Crystal record: ZrTi2InC (P4/mmm)

This crystal was modelled from ScTi2InC (P4/mmm) by replacing Sc by Zr.

r2SCAN: meta-GGA DFT (our DFT code), gave the structure
HSE06: hybrid DFT (our DFT code), relaxed for itself

Computing times, on virtual CPUs of a shared AMD EPYC server
Method | k-points | One run
r2SCAN (our DFT code) | 9×9×8 | 31 s on 1 CPU
r2SCAN (VASP) | 9×9×8 | not given
r2SCAN+SOC (our DFT code) | 9×9×8 | 57 s on 1 CPU
HSE06 (our DFT code) | 7×7×7 | 41 s on 2 CPUs
HISS+SOC (our DFT code) | 7×7×7 | 82 s on 8 CPUs
One run is the wall time to compute the 5-atom cell from scratch, at fixed geometry with those k-points, plus any analysis of its bands, orbitals and charges, which differs between methods.

The formation energy's elemental references include diamond-cubic C. The plasma energy is the unscreened one, from the bands' slopes on the Fermi surface, which was sampled on a fine grid of its own, and not on the k-mesh. It is not the plasmon's energy, which is shifted by transitions between bands. Among metals that have been measured, Drude fits to optical data mostly come within 10% of such values for simple and noble metals. They are up to about 40% lower for transition metals and their compounds, and lower still for strongly correlated ones. The mean over directions is a root mean square. The product ρλ of resistivity and mean free path follows from the Fermi surface alone, which was sampled on a fine grid of its own, and not on the k-mesh. It assumes one mean free path λ for all electrons, and gives neither ρ nor λ by itself. The smaller it is, the less resistivity a thin film's or wire's surfaces add. As a guide to real films it is rough: among metals that have been measured, fits to resistivity against thickness match it for some, and are larger for most, at times tenfold. The mean over directions is a harmonic one. HSE06 tends to make a metal's bands too wide and its moments too large, so a GGA is often nearer to measurement.

Formation energy (eV/atom): r2SCAN gives −0.655, HSE06 gives −0.624
Volume per atom (Å³): r2SCAN gives 16.51, HSE06 gives 16.28
Drude plasma energy (mean over directions), in eV: r2SCAN gives 2.83
Resistivity times mean free path, ρλ (mean over directions), in 10⁻¹⁶ Ω m²: r2SCAN gives 16.3

It has no band gap in r2SCAN, and the states at the Fermi level are mainly Ti d and Zr d. It has none in HSE06 or HISS+SOC either.

At 0 K, PBEsol in our DFT code finds an imaginary vibration in a supercell of 1080 atoms, which may only come from too few k-points, though N12 in the program VASP finds no imaginary vibration at the zone centre.

{"space_group": "P4/mmm (No. 123)", "abc_angstrom": [4.26, 4.26, 4.548], "angles": [90, 90, 90], "sites": [["C", "1b", 0, 0, 0.5], ["Zr", "1a", 0, 0, 0], ["Ti", "2e", 0, 0.5, 0.5], ["In", "1c", 0.5, 0.5, 0]]}